Au2Ag2Al (I4/mmm)

This crystal was built from Pd2Ag2Al (I4/mmm) by replacing Pd by Au.

Method
Our DFT code relaxed the cell in r2SCAN, with our DFT code's soft PAW datasets, plane waves to 500 eV, Gaussian smearing of 0.1 eV. A copy was also relaxed with PBEsol (our DFT code).

Computing times, on virtual CPUs of a shared AMD EPYC server
Method | k-points | One run
r2SCAN (our DFT code) | 14×14×14 | 90 s on 1 CPU
PBEsol (our DFT code) | 14×14×14 | 62 s on 1 CPU
MS-PBEl (VASP) | 14×14×14 | not given
r2SCAN+SOC (our DFT code) | 14×14×14 | 84 s on 2 CPUs
HSE06 (our DFT code) | 11×11×11 | 47 s on 12 CPUs
One run is the wall time to compute the 5-atom cell from scratch, at fixed geometry with those k-points, plus any analysis of its bands, orbitals and charges, which differs between methods.

The plasma energy is the unscreened one, from the bands' slopes on the Fermi surface, which was sampled on a fine grid of its own, and not on the k-mesh. It is not the plasmon's energy, which is shifted by transitions between bands. Among metals that have been measured, Drude fits to optical data mostly come within 10% of such values for simple and noble metals. They are up to about 40% lower for transition metals and their compounds, and lower still for strongly correlated ones. The mean over directions is a root mean square. Spin-orbit coupling can matter with Au: in tests on metals with 5d elements, it lowered the plasma energy by 5% typically and 17% at most. The resistivity is only the part that phonons cause in a perfect, ordered crystal, by the Boltzmann equation with harmonic phonons and no thermal expansion. In tests, half of 74 compounds measured 1.1 to 2 times r2SCAN's value, or 1.2 to 2.1 times PBEsol's, in part from their defects. A quarter measured more, carbides often several times as much, and a few about a third less than was computed. Spin-orbit coupling is left out, and can matter with Au: in tests with Ta, W, Re, Ir and Pt, leaving it out put the resistivity 4 to 36% low. The mean over directions is the inverse of the mean conductivity, and is near a polycrystal's value.

Structure
The crystal is tetragonal (I4/mmm). Its primitive cell in fractional coordinates:
a, b, c = 3.056, 3.056, 9.264 Å; α, β, γ = 99.49°, 80.51°, 90°
Al 0 0 0
Au 0.412 0.588 0.176
Au 0.588 0.412 0.824
Ag 0.1978 0.8022 0.6044
Ag 0.8022 0.1978 0.3956

Properties
Property | Method and value
Formation energy (eV/atom) | r2SCAN gives −0.192, PBEsol gives −0.206
Volume per atom (Å³) | r2SCAN gives 16.82, PBEsol gives 16.39
Resistivity from phonons at 300 K (mean over directions), in μΩ cm | r2SCAN gives 6.33, PBEsol gives 6.08
Drude plasma energy (mean over directions), in eV | r2SCAN gives 7.89, PBEsol gives 7.87

It has no band gap in r2SCAN. It has none in HSE06 either. The force field EAM has no result, as it relaxes the crystal to another structure.

Stability
At 0 K, r2SCAN finds no imaginary vibration in a supercell of 625 atoms.